Relaxed structures: W8Ru

Films of W8Ru were cut with (100) or (110) faces. Each has the bulk's composition, and bare surfaces. The in-plane lattice was held at the bulk's, and all atoms relaxed.

W8Ru (I4/mmm), relaxed in PBEsol:
{"group": "I4/mmm", "cell": {"a": 9.416, "c": 3.144}, "sites": [["Ru", "2a", 0, 0, 0], ["W", "8h", 0.1675, 0.1675, 0.5], ["W", "8i", 0, 0.3314, 0]]}

The (100) surface of W8Ru (I4/mmm), 9.4 Å film, relaxed in r2SCAN:
18
Lattice="9.4623 0 0 0 3.1578 0 0 0 20.8836" pbc="T T F"
W 0 0 6.651
W 3.166 0 6.707
W 6.296 0 6.707
W 1.575 1.579 8.034
Ru 4.731 1.579 8.013
W 7.887 1.579 8.034
W 0 0 9.724
W 3.135 0 9.695
W 6.328 0 9.695
W 1.597 1.579 11.188
W 4.731 1.579 11.16
W 7.866 1.579 11.188
W 3.156 0 12.849
W 6.307 0 12.849
Ru 0 0 12.871
W 1.565 1.579 14.176
W 4.731 1.579 14.232
W 7.898 1.579 14.176

The (100) surface of W8Ru (I4/mmm), 9.4 Å film, relaxed in PBEsol:
18
Lattice="9.4164 0 0 0 3.1443 0 0 0 20.8836" pbc="T T F"
W 0 0 6.664
W 3.168 0 6.72
W 6.249 0 6.72
W 1.57 1.572 8.046
Ru 4.708 1.572 8.042
W 7.846 1.572 8.046
W 0 0 9.717
W 3.122 0 9.693
W 6.295 0 9.693
W 1.587 1.572 11.191
W 4.708 1.572 11.167
W 7.83 1.572 11.191
Ru 0 0 12.842
W 3.138 0 12.838
W 6.278 0 12.838
W 1.541 1.572 14.164
W 4.708 1.572 14.22
W 7.876 1.572 14.164

The (110) surface of W8Ru (I4/mmm), 13.3 Å film, relaxed in r2SCAN:
18
Lattice="3.1578 0 0 -1.5789 6.6909 0 0 0 24.1196" pbc="T T F"
W 0 0 6.522
W 1.579 2.191 6.574
W 0 4.5 6.574
Ru 1.579 0 8.711
W 0 2.229 8.694
W 1.579 4.462 8.694
W 1.579 2.224 10.928
W 0 4.467 10.928
W 0 0 10.963
W 1.579 0 13.157
W 0 2.224 13.191
W 1.579 4.467 13.191
Ru 0 0 15.409
W 1.579 2.229 15.426
W 0 4.462 15.426
W 0 2.191 17.545
W 1.579 4.5 17.545
W 1.579 0 17.597

The (110) surface of W8Ru (I4/mmm), 13.3 Å film, relaxed in PBEsol:
18
Lattice="3.1443 0 0 -1.5722 6.6584 0 0 0 24.1196" pbc="T T F"
W 0 0 6.569
W 1.572 2.19 6.592
W 0 4.468 6.592
Ru 1.572 0 8.749
W 0 2.217 8.705
W 1.572 4.441 8.705
W 1.572 2.214 10.933
W 0 4.445 10.933
W 0 0 10.968
W 1.572 0 13.152
W 0 2.214 13.187
W 1.572 4.445 13.187
Ru 0 0 15.371
W 1.572 2.217 15.415
W 0 4.441 15.415
W 0 2.19 17.527
W 1.572 4.468 17.527
W 1.572 0 17.55
